Relaxed structures: KCdAs

Films of KCdAs with (100) faces were cut to different thicknesses. Each has the bulk's composition, and bare surfaces. The in-plane lattice was held at the bulk's, and all atoms relaxed.

KCdAs (P4/nmm), relaxed in HSE06 (VASP):
{"group": "P4/nmm", "origin": 2, "cell": {"a": 4.58, "c": 7.96}, "sites": [["As", "2c", 0.25, 0.25, 0.2048], ["Cd", "2a", 0.25, 0.75, 0], ["K", "2c", 0.25, 0.25, 0.65]]}

The (100) surface of KCdAs (P4/nmm), 4.5 Å film, relaxed in HSE06 (VASP):
6
Lattice="4.58 0 0 0 7.9606 0 0 0 15.2596" pbc="T T F"
K 2.29 3.16 6.041
Cd 0 7.352 6.807
As 2.29 6.095 7.251
As 0 1.866 8.009
Cd 2.29 0.609 8.453
K 0 4.801 9.218

The (100) surface of KCdAs (P4/nmm), 4.5 Å film, relaxed in PBEsol (VASP):
6
Lattice="4.5193 0 0 0 7.8842 0 0 0 15.2596" pbc="T T F"
K 2.26 3.006 6.125
Cd 0 7.376 6.759
As 2.26 6.048 7.061
As 0 1.836 8.198
Cd 2.26 0.508 8.501
K 0 4.878 9.135

The (100) surface of KCdAs (P4/nmm), 4.5 Å film, relaxed in r2SCAN (VASP):
6
Lattice="4.5716 0 0 0 7.9173 0 0 0 15.2596" pbc="T T F"
K 2.286 3.039 6.097
Cd 0 7.381 6.758
As 2.286 6.078 7.091
As 0 1.839 8.169
Cd 2.286 0.537 8.502
K 0 4.879 9.163

The (100) surface of KCdAs (P4/nmm), 6.8 Å film, relaxed in HSE06 (VASP):
9
Lattice="4.58 0 0 0 7.9606 0 0 0 17.5192" pbc="T T F"
K 2.29 2.812 6.423
As 2.29 6.508 6.353
Cd 0 7.729 6.587
As 0 1.729 8.76
K 0 5.119 8.76
Cd 2.29 7.935 8.76
Cd 0 7.729 10.932
K 2.29 2.812 11.097
As 2.29 6.508 11.167

The (100) surface of KCdAs (P4/nmm), 6.8 Å film, relaxed in PBEsol (VASP):
9
Lattice="4.5193 0 0 0 7.8842 0 0 0 17.5192" pbc="T T F"
K 2.26 2.733 6.425
As 2.26 6.447 6.351
Cd 0 7.689 6.637
As 0 1.742 8.76
K 0 5.088 8.76
Cd 2.26 7.844 8.76
Cd 0 7.689 10.882
K 2.26 2.733 11.094
As 2.26 6.447 11.168

The (100) surface of KCdAs (P4/nmm), 6.8 Å film, relaxed in r2SCAN (VASP):
9
Lattice="4.5716 0 0 0 7.9173 0 0 0 17.5192" pbc="T T F"
K 2.286 2.771 6.401
As 2.286 6.467 6.353
Cd 0 7.697 6.606
As 0 1.741 8.76
K 0 5.104 8.76
Cd 2.286 7.896 8.76
Cd 0 7.697 10.913
K 2.286 2.771 11.118
As 2.286 6.467 11.166

The (100) surface of KCdAs (P4/nmm), 9.0 Å film, relaxed in HSE06 (VASP):
12
Lattice="4.58 0 0 0 7.9606 0 0 0 19.7788" pbc="T T F"
K 2.29 2.761 6.364
As 2.29 6.215 6.562
Cd 0 7.507 6.573
As 0 1.579 8.55
Cd 2.29 7.88 8.771
K 0 5.078 8.921
K 2.29 2.883 10.857
Cd 0 0.08 11.008
As 2.29 6.381 11.229
Cd 2.29 0.453 13.206
As 0 1.746 13.216
K 0 5.2 13.415

The (100) surface of KCdAs (P4/nmm), 9.0 Å film, relaxed in PBEsol (VASP):
12
Lattice="4.5193 0 0 0 7.8842 0 0 0 19.7788" pbc="T T F"
K 2.26 2.69 6.389
As 2.26 6.163 6.586
Cd 0 7.484 6.629
As 0 1.602 8.586
Cd 2.26 7.805 8.797
K 0 5.042 8.915
K 2.26 2.842 10.863
Cd 0 0.079 10.982
As 2.26 6.282 11.193
Cd 2.26 0.401 13.15
As 0 1.721 13.193
K 0 5.194 13.389

The (100) surface of KCdAs (P4/nmm), 9.0 Å film, relaxed in r2SCAN (VASP):
12
Lattice="4.5716 0 0 0 7.9173 0 0 0 19.7788" pbc="T T F"
K 2.286 2.703 6.343
As 2.286 6.177 6.565
Cd 0 7.478 6.589
As 0 1.593 8.561
Cd 2.286 7.84 8.779
K 0 5.052 8.916
K 2.286 2.866 10.863
Cd 0 0.078 10.999
As 2.286 6.325 11.217
Cd 2.286 0.439 13.19
As 0 1.741 13.214
K 0 5.214 13.436

The (100) surface of KCdAs (P4/nmm), 11.3 Å film, relaxed in HSE06 (VASP):
15
Lattice="4.58 0 0 0 7.9606 0 0 0 22.0385" pbc="T T F"
K 2.29 2.855 6.368
As 2.29 6.407 6.398
Cd 0 7.666 6.537
As 0 1.693 8.638
Cd 2.29 0.01 8.696
K 0 5.149 8.802
Cd 0 0.062 11.019
K 2.29 2.789 11.019
As 2.29 6.426 11.019
K 0 5.149 13.236
Cd 2.29 0.01 13.342
As 0 1.693 13.4
Cd 0 7.666 15.502
As 2.29 6.407 15.64
K 2.29 2.855 15.67

The (100) surface of KCdAs (P4/nmm), 11.3 Å film, relaxed in PBEsol (VASP):
15
Lattice="4.5193 0 0 0 7.8842 0 0 0 22.0385" pbc="T T F"
K 2.26 2.77 6.406
As 2.26 6.346 6.44
Cd 0 7.632 6.622
Cd 2.26 0.004 8.739
As 0 1.706 8.687
K 0 5.115 8.815
Cd 0 0.06 11.019
K 2.26 2.76 11.019
As 2.26 6.332 11.019
K 0 5.115 13.224
Cd 2.26 0.004 13.299
As 0 1.706 13.351
Cd 0 7.632 15.416
K 2.26 2.77 15.632
As 2.26 6.346 15.599

The (100) surface of KCdAs (P4/nmm), 11.3 Å film, relaxed in r2SCAN (VASP):
15
Lattice="4.5716 0 0 0 7.9173 0 0 0 22.0385" pbc="T T F"
K 2.286 2.8 6.353
As 2.286 6.37 6.405
Cd 0 7.639 6.562
Cd 2.286 0.013 8.71
As 0 1.705 8.653
K 0 5.131 8.798
Cd 0 0.065 11.019
K 2.286 2.779 11.019
As 2.286 6.372 11.019
K 0 5.131 13.24
Cd 2.286 0.013 13.328
As 0 1.705 13.385
Cd 0 7.639 15.477
As 2.286 6.37 15.633
K 2.286 2.8 15.686
